Relaxed structures: CdSO4

A uniaxial stress strained CdSO4 along [001]. Positive strain is tensile. The atoms and the rest of the lattice relaxed, so that the only stress is the imposed one.

CdSO4 (Pmn21), -1.5% uniaxial strain along [001], relaxed in PBE (VASP):
{"group": "Pmn2_1", "cell": {"a": 6.628, "b": 4.859, "c": 4.813}, "sites": [["Cd", "2a", 0, 0.1329, 0.2615], ["O", "2a", 0, 0.3736, 0.6669], ["O", "2a", 0, 0.705, 0.0364], ["O", "4b", 0.1795, 0.8121, 0.6006], ["S", "2a", 0, 0.672, 0.7297]]}

CdSO4 (Pmn21), -3% uniaxial strain along [001], relaxed in PBE (VASP):
{"group": "Pmn2_1", "cell": {"a": 6.668, "b": 4.86, "c": 4.74}, "sites": [["Cd", "2a", 0, 0.139, 0.2551], ["O", "2a", 0, 0.373, 0.6693], ["O", "2a", 0, 0.7056, 0.0418], ["O", "4b", 0.1785, 0.8114, 0.5996], ["S", "2a", 0, 0.6724, 0.7302]]}

CdSO4 (Pmn21), -4.5% uniaxial strain along [001], relaxed in PBE (VASP):
{"group": "Pmn2_1", "cell": {"a": 6.709, "b": 4.864, "c": 4.667}, "sites": [["Cd", "2a", 0, 0.1446, 0.2483], ["O", "2a", 0, 0.3724, 0.6714], ["O", "2a", 0, 0.7061, 0.0473], ["O", "4b", 0.1775, 0.8107, 0.5989], ["S", "2a", 0, 0.6727, 0.7308]]}

CdSO4 (Pmn21), -4.5% uniaxial strain along [001], other dimensions held, relaxed in PBE (VASP):
{"group": "Pmn2_1", "cell": {"a": 6.588, "b": 4.858, "c": 4.667}, "sites": [["Cd", "2a", 0, 0.1397, 0.2525], ["O", "2a", 0, 0.3683, 0.6726], ["O", "2a", 0, 0.7038, 0.0464], ["O", "4b", 0.1798, 0.8066, 0.5966], ["S", "2a", 0, 0.6683, 0.7309]]}
